Relaxed structures: MgCoGa2

The outermost plane of Ga on both faces of a (010) film of MgCoGa2 was replaced by Al, In or Sn. The film has 16 atoms in its cell. They relaxed, at the in-plane lattice that an earlier step gave it.

A (010) film of MgCoGa2, about 7 Å thick (on the ordered crystal's own axes), relaxed in PBEsol:
16
Lattice="5.0934 0.0004 0 -0.484 6.4773 0 0 0 19.7483" pbc="T T F"
Ga 4.533 0.509 6.46
Ga 4.435 3.124 6.938
Co -0.015 5.278 7.558
Mg 1.874 1.256 7.76
Mg 2.601 5.04 8.163
Co 4.423 1.278 8.734
Ga 0.44 3.439 9.193
Ga 0.145 5.988 9.763
Ga 2.934 2.749 9.986
Ga 3.229 0.2 10.555
Co 1.635 4.516 11.014
Mg 0.296 1.801 11.585
Mg 4.179 4.494 11.988
Co 2.774 2.04 12.19
Ga 1.646 6.362 12.81
Ga 1.745 3.747 13.289

A (010) film of MgCoGa2, about 7 Å thick (on the ordered crystal's own axes), relaxed in r2SCAN:
16
Lattice="5.0934 0.0004 0 -0.484 6.4773 0 0 0 19.7483" pbc="T T F"
Ga 4.546 0.555 6.458
Ga 4.476 3.132 6.87
Co -0.027 5.287 7.517
Mg 1.873 1.246 7.76
Mg 2.606 5.039 8.158
Co 4.409 1.269 8.745
Ga 0.427 3.425 9.161
Ga 0.127 5.959 9.734
Ga 2.916 2.72 10.014
Ga 3.216 0.186 10.587
Co 1.621 4.507 11.003
Mg 0.301 1.8 11.59
Mg 4.177 4.485 11.988
Co 2.762 2.048 12.231
Ga 1.687 6.37 12.879
Ga 1.758 3.793 13.29

A (010) film of MgCoGa2, about 7 Å thick (on the ordered crystal's own axes), with Al for the outermost Ga, relaxed in PBEsol:
16
Lattice="5.0934 0.0004 0 -0.484 6.4773 0 0 0 19.8289" pbc="T T F"
Al 4.495 0.535 6.537
Ga 4.464 3.157 6.905
Co 0.006 5.295 7.602
Mg 1.864 1.24 7.812
Mg 2.625 5.036 8.232
Co 4.421 1.257 8.793
Ga 0.428 3.423 9.197
Ga 0.134 5.968 9.818
Ga 2.923 2.729 10.011
Ga 3.216 0.185 10.631
Co 1.632 4.495 11.036
Mg 0.321 1.797 11.597
Mg 4.169 4.479 12.017
Co 2.795 2.057 12.227
Ga 1.676 6.395 12.924
Al 1.706 3.773 13.292

A (010) film of MgCoGa2, about 7 Å thick (on the ordered crystal's own axes), with Al for the outermost Ga, relaxed in r2SCAN:
16
Lattice="5.0934 0.0004 0 -0.484 6.4773 0 0 0 19.8289" pbc="T T F"
Al 4.5 0.568 6.532
Ga 4.516 3.167 6.837
Co -0.002 5.304 7.566
Mg 1.858 1.229 7.818
Mg 2.631 5.037 8.225
Co 4.404 1.25 8.796
Ga 0.413 3.412 9.171
Ga 0.116 5.943 9.791
Ga 2.905 2.705 10.038
Ga 3.202 0.174 10.658
Co 1.616 4.489 11.033
Mg 0.327 1.798 11.604
Mg 4.163 4.468 12.011
Co 2.787 2.065 12.262
Ga 1.728 6.405 12.991
Al 1.712 3.807 13.297

A (010) film of MgCoGa2, about 7 Å thick (on the ordered crystal's own axes), with In for the outermost Ga, relaxed in PBEsol:
16
Lattice="5.0934 0.0004 0 -0.484 6.4773 0 0 0 19.8289" pbc="T T F"
In 4.45 0.405 6.136
Ga 4.387 3.115 7.039
Co 0.034 5.251 7.602
Mg 1.858 1.281 7.797
Mg 2.639 5.079 8.265
Co 4.432 1.303 8.76
Ga 0.467 3.462 9.244
Ga 0.17 6.016 9.783
Ga 2.959 2.778 10.045
Ga 3.256 0.223 10.585
Co 1.644 4.541 11.069
Mg 0.334 1.84 11.564
Mg 4.163 4.52 12.032
Co 2.823 2.012 12.227
Ga 1.598 6.354 12.79
In 1.661 3.643 13.693

A (010) film of MgCoGa2, about 7 Å thick (on the ordered crystal's own axes), with In for the outermost Ga, relaxed in r2SCAN:
16
Lattice="5.0934 0.0004 0 -0.484 6.4773 0 0 0 19.8289" pbc="T T F"
In 4.461 0.424 6.116
Ga 4.398 3.111 7.021
Co 0.028 5.248 7.57
Mg 1.856 1.279 7.797
Mg 2.642 5.085 8.263
Co 4.423 1.303 8.757
Ga 0.467 3.459 9.229
Ga 0.163 6.002 9.756
Ga 2.952 2.763 10.073
Ga 3.256 0.221 10.6
Co 1.634 4.541 11.072
Mg 0.337 1.847 11.566
Mg 4.161 4.517 12.031
Co 2.817 2.009 12.259
Ga 1.609 6.35 12.808
In 1.672 3.662 13.713

A (010) film of MgCoGa2, about 7 Å thick (on the ordered crystal's own axes), with Sn for the outermost Ga, relaxed in PBEsol:
16
Lattice="5.0934 0.0004 0 -0.484 6.4773 0 0 0 19.8289" pbc="T T F"
Sn 4.32 0.426 6.205
Ga 4.436 3.137 6.999
Co 0.011 5.287 7.599
Mg 1.853 1.263 7.755
Mg 2.638 5.067 8.293
Co 4.479 1.279 8.762
Ga 0.49 3.452 9.224
Ga 0.211 5.999 9.804
Ga 2.999 2.761 10.025
Ga 3.279 0.213 10.605
Co 1.69 4.517 11.067
Mg 0.333 1.828 11.536
Mg 4.158 4.502 12.074
Co 2.799 2.049 12.23
Ga 1.647 6.375 12.83
Sn 1.531 3.665 13.623

A (010) film of MgCoGa2, about 7 Å thick (on the ordered crystal's own axes), with Sn for the outermost Ga, relaxed in r2SCAN:
16
Lattice="5.0934 0.0004 0 -0.484 6.4773 0 0 0 19.8289" pbc="T T F"
Sn 4.302 0.432 6.179
Ga 4.449 3.13 6.995
Co 0 5.286 7.571
Mg 1.847 1.259 7.741
Mg 2.644 5.081 8.3
Co 4.478 1.282 8.756
Ga 0.504 3.453 9.21
Ga 0.214 5.988 9.78
Ga 3.003 2.75 10.049
Ga 3.293 0.214 10.618
Co 1.689 4.52 11.073
Mg 0.339 1.842 11.528
Mg 4.152 4.498 12.088
Co 2.789 2.047 12.258
Ga 1.66 6.369 12.834
Sn 1.513 3.671 13.65
